Relaxed structures: CuFeOTe

Biaxial strain was applied to CuFeOTe in the (001) plane. Positive strain is tensile. The atoms and the rest of the lattice relaxed, so that the only stress is the imposed one.

CuFeOTe (P4/nmm), -1.2% biaxial strain in the (001) plane, spin-polarized, relaxed in rev-vdW-DF2 (VASP):
{"group": "P4/nmm", "origin": 2, "cell": {"a": 3.832, "c": 9.577}, "sites": [["Cu", "2b", 0.25, 0.75, 0.5], ["Fe", "2a", 0.25, 0.75, 0], ["O", "2c", 0.25, 0.25, 0.0277], ["Te", "2c", 0.25, 0.25, 0.6868]]}

CuFeOTe (P4/nmm), +1.2% biaxial strain in the (001) plane, spin-polarized, relaxed in rev-vdW-DF2 (VASP):
{"group": "P4/nmm", "origin": 2, "cell": {"a": 3.925, "c": 9.487}, "sites": [["Cu", "2b", 0.25, 0.75, 0.5], ["Fe", "2a", 0.25, 0.75, 0], ["O", "2c", 0.25, 0.25, 0.0216], ["Te", "2c", 0.25, 0.25, 0.6833]]}

CuFeOTe (P4/nmm), +2.4% biaxial strain in the (001) plane, spin-polarized, relaxed in rev-vdW-DF2 (VASP):
{"group": "P4/nmm", "origin": 2, "cell": {"a": 3.972, "c": 9.416}, "sites": [["Cu", "2b", 0.25, 0.75, 0.5], ["Fe", "2a", 0.25, 0.75, 0], ["O", "2c", 0.25, 0.25, 0.0212], ["Te", "2c", 0.25, 0.25, 0.6821]]}

CuFeOTe (P4/nmm), +2.4% biaxial strain in the (001) plane, other dimensions held, spin-polarized, relaxed in rev-vdW-DF2 (VASP):
{"group": "P4/nmm", "origin": 2, "cell": {"a": 3.972, "c": 9.549}, "sites": [["Cu", "2b", 0.25, 0.75, 0.5], ["Fe", "2a", 0.25, 0.75, 0], ["O", "2c", 0.25, 0.25, 0.0188], ["Te", "2c", 0.25, 0.25, 0.68]]}
